Relaxed structures: Hf3Ni2Si3

The amount of Ge in Hf3Ni2Si3 was varied, by putting it in place of one Si atom (next to 2 Ni) in cells of 32 and 16 atoms. In each cell the atoms and the lattice relaxed.

Ge substituting for Si (next to 2 Ni) in Hf3Ni2Si3 (Cmcm), 8.33% Ge, relaxed in PBEsol:
32
Lattice="1.9059 4.8877 0 -5.7174 4.8876 0 3.8117 0.0001 12.8173" pbc="T T T"
Si 0.002 1.083 0.53
Si -1.908 5.99 0.524
Ni -1.9 2.14 1.136
Ni -3.818 7.03 1.139
Hf -3.811 4.176 1.515
Hf 0 4.176 1.515
Hf 0 1.312 3.208
Si -1.906 3.318 3.204
Si 1.906 3.319 3.205
Hf -1.906 6.2 3.201
Hf 0.001 4.176 4.894
Hf -1.906 9.063 4.894
Ni 1.911 2.141 5.273
Ni -0.006 7.03 5.27
Si -1.904 5.971 5.879
Si 1.904 5.99 5.884
Si -1.898 3.796 6.929
Si 1.898 3.796 6.924
Ni -1.906 7.647 7.486
Ni 0.002 2.748 7.555
Hf 1.892 0.708 7.903
Hf 0.013 5.596 7.903
Hf 1.899 3.586 9.613
Ge -1.908 6.445 9.613
Si 1.908 6.45 9.613
Hf 0.007 8.451 9.613
Hf 0.013 5.596 11.323
Hf 3.798 5.596 11.323
Ni 3.811 2.759 11.74
Ni 1.908 7.635 11.671
Si 1.898 3.796 12.302
Si 0.008 8.684 12.297

Ge substituting for Si (next to 2 Ni) in Hf3Ni2Si3 (Cmcm), 16.7% Ge, relaxed in PBEsol:
16
Lattice="-3.8119 0 0 -1.906 4.9058 0 0 0 -12.8152" pbc="T T T"
Si -3.812 1.087 -12.279
Ni -1.906 2.154 -11.69
Hf -3.812 4.192 -11.295
Hf -3.812 1.318 -9.611
Si -1.906 3.323 -9.611
Hf -3.812 4.192 -7.928
Ni -1.906 2.154 -7.533
Si -3.812 1.087 -6.944
Si -1.906 3.82 -5.89
Ni -3.812 2.766 -5.334
Hf -1.906 0.706 -4.928
Ge -3.812 1.566 -3.204
Hf -1.906 3.588 -3.204
Hf -1.906 0.706 -1.48
Ni -3.812 2.766 -1.073
Si -1.906 3.82 -0.518
